Relaxed structures: BiTaN2S

One point defect at a time was put into BiTaN2S: N vacancy (4-fold site); S vacancy (6-fold site); Bi vacancy. The perfect cell has 30 atoms. Its lattice was held, and the atoms relaxed.

A neutral N vacancy (4-fold site) in BiTaN2S (P-6m2), 30-atom cell, relaxed in r2SCAN (VASP) (doubtful: the result may have an error that comes from the set-up or the analysis):
{"group": "P31m", "cell": {"a": 6.216, "c": 14.014}, "sites": [["Bi", "3c", 0, 0.6674, 0.647], ["Bi", "3c", 0, 0.6831, 0.3554], ["N", "1a", 0, 0, 0.7202], ["N", "2b", "1/3", "2/3", 0.2773], ["N", "2b", "1/3", "2/3", 0.7225], ["N", "3c", 0, 0.67, 0.8549], ["N", "3c", 0, 0.6903, 0.152], ["S", "3c", 0, 0.3346, 0.4937], ["S", "3c", 0, 0.3457, 0.0008], ["Ta", "1a", 0, 0, 0.1128], ["Ta", "1a", 0, 0, 0.8638], ["Ta", "2b", "1/3", "2/3", 0.1416], ["Ta", "2b", "1/3", "2/3", 0.8667]]}

A neutral N vacancy (4-fold site) in BiTaN2S (P-6m2), 30-atom cell, relaxed in PBEsol (VASP) (doubtful: the result may have an error that comes from the set-up or the analysis):
{"group": "P31m", "cell": {"a": 6.181, "c": 13.892}, "sites": [["Bi", "3c", 0, 0.6676, 0.6466], ["Bi", "3c", 0, 0.6801, 0.3537], ["N", "1a", 0, 0, 0.7218], ["N", "2b", "1/3", "2/3", 0.2775], ["N", "2b", "1/3", "2/3", 0.7232], ["N", "3c", 0, 0.6696, 0.8579], ["N", "3c", 0, 0.6868, 0.1502], ["S", "3c", 0, 0.3378, 0.492], ["S", "3c", 0, 0.3457, 0.0011], ["Ta", "1a", 0, 0, 0.114], ["Ta", "1a", 0, 0, 0.867], ["Ta", "2b", "1/3", "2/3", 0.1386], ["Ta", "2b", "1/3", "2/3", 0.8691]]}

A neutral S vacancy (6-fold site) in BiTaN2S (P-6m2), 30-atom cell, relaxed in r2SCAN (VASP):
{"group": "P-62m", "cell": {"a": 6.216, "c": 14.014}, "sites": [["Bi", "6i", 0, 0.3278, 0.352], ["N", "6i", 0, 0.33, 0.1451], ["N", "6i", 0, 0.6487, 0.2776], ["S", "1a", 0, 0, 0], ["S", "2c", "1/3", "2/3", 0], ["S", "2d", "1/3", "2/3", 0.5], ["Ta", "6i", 0, 0.6637, 0.1326]]}

A neutral S vacancy (6-fold site) in BiTaN2S (P-6m2), 30-atom cell, relaxed in PBEsol (VASP):
{"group": "P-62m", "cell": {"a": 6.181, "c": 13.892}, "sites": [["Bi", "6i", 0, 0.3269, 0.3525], ["N", "6i", 0, 0.3306, 0.1426], ["N", "6i", 0, 0.6496, 0.2764], ["S", "1a", 0, 0, 0], ["S", "2c", "1/3", "2/3", 0], ["S", "2d", "1/3", "2/3", 0.5], ["Ta", "6i", 0, 0.6637, 0.1305]]}

A neutral Bi vacancy in BiTaN2S (P-6m2), 30-atom cell, relaxed in r2SCAN (VASP):
{"group": "P31m", "cell": {"a": 6.216, "c": 14.014}, "sites": [["Bi", "1a", 0, 0, 0.6645], ["Bi", "2b", "1/3", "2/3", 0.3571], ["Bi", "2b", "1/3", "2/3", 0.6362], ["N", "1a", 0, 0, 0.1519], ["N", "1a", 0, 0, 0.838], ["N", "2b", "1/3", "2/3", 0.1352], ["N", "2b", "1/3", "2/3", 0.8552], ["N", "3c", 0, 0.3663, 0.723], ["N", "3c", 0, 0.3959, 0.2739], ["S", "3c", 0, 0.6766, 0.9919], ["S", "3c", 0, 0.6859, 0.5139], ["Ta", "3c", 0, 0.3352, 0.1399], ["Ta", "3c", 0, 0.3402, 0.8659]]}

A neutral Bi vacancy in BiTaN2S (P-6m2), 30-atom cell, relaxed in PBEsol (VASP):
{"group": "P31m", "cell": {"a": 6.181, "c": 13.892}, "sites": [["Bi", "1a", 0, 0, 0.6634], ["Bi", "2b", "1/3", "2/3", 0.3577], ["Bi", "2b", "1/3", "2/3", 0.6353], ["N", "1a", 0, 0, 0.1503], ["N", "1a", 0, 0, 0.8424], ["N", "2b", "1/3", "2/3", 0.1345], ["N", "2b", "1/3", "2/3", 0.8579], ["N", "3c", 0, 0.3624, 0.724], ["N", "3c", 0, 0.3932, 0.2731], ["S", "3c", 0, 0.6755, 0.9947], ["S", "3c", 0, 0.6902, 0.5102], ["Ta", "3c", 0, 0.3346, 0.1371], ["Ta", "3c", 0, 0.3388, 0.8677]]}
